Relaxed structures: InAlSb2

Hydrostatic pressure was applied to InAlSb2. The atoms and the lattice relaxed at each pressure.

InAlSb2 (P-4m2), at 1 GPa, relaxed in r2SCAN (VASP):
{"group": "P-4m2", "cell": {"a": 4.472, "c": 6.32}, "sites": [["Al", "1c", 0.5, 0.5, 0.5], ["In", "1a", 0, 0, 0], ["Sb", "2g", 0, 0.5, 0.2669]]}

InAlSb2 (P-4m2), at 1 GPa, relaxed in PBEsol (Quantum ESPRESSO):
{"group": "P-4m2", "cell": {"a": 4.449, "c": 6.269}, "sites": [["Al", "1c", 0.5, 0.5, 0.5], ["In", "1a", 0, 0, 0], ["Sb", "2g", 0, 0.5, 0.2669]]}

InAlSb2 (P-4m2), at 1 GPa, relaxed in LAK (VASP):
{"group": "P-4m2", "cell": {"a": 4.547, "c": 6.433}, "sites": [["Al", "1c", 0.5, 0.5, 0.5], ["In", "1a", 0, 0, 0], ["Sb", "2g", 0, 0.5, 0.268]]}

InAlSb2 (P-4m2), at 1 GPa, relaxed in LDA (SIESTA):
{"group": "P-4m2", "cell": {"a": 4.431, "c": 6.244}, "sites": [["Al", "1c", 0.5, 0.5, 0.5], ["In", "1a", 0, 0, 0], ["Sb", "2g", 0, 0.5, 0.2664]]}

InAlSb2 (P-4m2), at 2 GPa, relaxed in LAK (VASP):
{"group": "P-4m2", "cell": {"a": 4.516, "c": 6.397}, "sites": [["Al", "1c", 0.5, 0.5, 0.5], ["In", "1a", 0, 0, 0], ["Sb", "2g", 0, 0.5, 0.2681]]}

InAlSb2 (P-4m2), at 2 GPa, relaxed in LDA (SIESTA):
{"group": "P-4m2", "cell": {"a": 4.407, "c": 6.206}, "sites": [["Al", "1c", 0.5, 0.5, 0.5], ["In", "1a", 0, 0, 0], ["Sb", "2g", 0, 0.5, 0.2667]]}

InAlSb2 (P-4m2), at 3 GPa, relaxed in r2SCAN (VASP):
{"group": "P-4m2", "cell": {"a": 4.423, "c": 6.245}, "sites": [["Al", "1c", 0.5, 0.5, 0.5], ["In", "1a", 0, 0, 0], ["Sb", "2g", 0, 0.5, 0.2672]]}

InAlSb2 (P-4m2), at 3 GPa, relaxed in PBEsol (Quantum ESPRESSO):
{"group": "P-4m2", "cell": {"a": 4.399, "c": 6.192}, "sites": [["Al", "1c", 0.5, 0.5, 0.5], ["In", "1a", 0, 0, 0], ["Sb", "2g", 0, 0.5, 0.2672]]}

InAlSb2 (P-4m2), at 3 GPa, relaxed in LAK (VASP):
{"group": "P-4m2", "cell": {"a": 4.486, "c": 6.364}, "sites": [["Al", "1c", 0.5, 0.5, 0.5], ["In", "1a", 0, 0, 0], ["Sb", "2g", 0, 0.5, 0.2683]]}

InAlSb2 (P-4m2), at 3 GPa, relaxed in LDA (SIESTA):
{"group": "P-4m2", "cell": {"a": 4.384, "c": 6.171}, "sites": [["Al", "1c", 0.5, 0.5, 0.5], ["In", "1a", 0, 0, 0], ["Sb", "2g", 0, 0.5, 0.2669]]}
